Rb2CaZnF6 (P4/mmm)

This crystal was derived from K2CaZnF6 (P4/mmm; itself made from KZnF3 by substitution) by replacing K by Rb.

We optimised the atoms and lattice with plane-wave PBEsol in VASP, keeping the symmetry. We then ran the hybrid HSE06@PBE (GPAW) on the result. For comparison we relaxed it with the machine-learned potential PET-MAD-S 1.6.

Computing times, on virtual CPUs of a shared server
Method | k-points | One run
PBEsol (VASP) | 6×6×3 | not given
HSE06@PBE (GPAW) | 3×3×2 | 1.8 min on 2 CPUs
PET-MAD-S 1.6 | n/a | under 1 s on 1 CPU
One run is the wall time to compute the 10-atom cell from scratch, at fixed geometry with those k-points, plus any analysis of its bands, orbitals and charges, which differs between methods.

The HSE06@PBE k-mesh misses a band edge, which was reached by a step of 0.36 eV along the PBEsol bands.

Band gap (eV): PBEsol gives 4.67, HSE06@PBE gives 7.23
Formation energy (eV/atom): PBEsol gives −3.003, PET-MAD-S 1.6 gives −3.284
Volume per atom (Å³): PBEsol gives 15.77, PET-MAD-S 1.6 gives 15.79
Bulk modulus (GPa): PET-MAD-S 1.6 gives 63
Harmonic-mean electron mass (m_e): PBEsol gives 0.547

In PBEsol the gap is indirect; the valence edge is mainly F p and Zn d.

At 0 K, PET-MAD-S 1.6 finds it unstable, with imaginary vibration in a supercell of 40 atoms (down to 84i cm⁻¹).

The crystal is tetragonal (P4/mmm). Its primitive cell in fractional coordinates:
a, b, c = 4.326, 4.326, 8.425 Å; α, β, γ = 90°, 90°, 90°
F 0.5 0.5 0.7316
F 0 0.5 0
F 0.5 0 0
F 0.5 0.5 0.2684
F 0 0.5 0.5
F 0.5 0 0.5
Rb 0 0 0.734
Rb 0 0 0.266
Ca 0.5 0.5 0
Zn 0.5 0.5 0.5

Ca has 6 F at 2.16 to 2.26 Å; Zn has 6 F at 1.95 to 2.16 Å.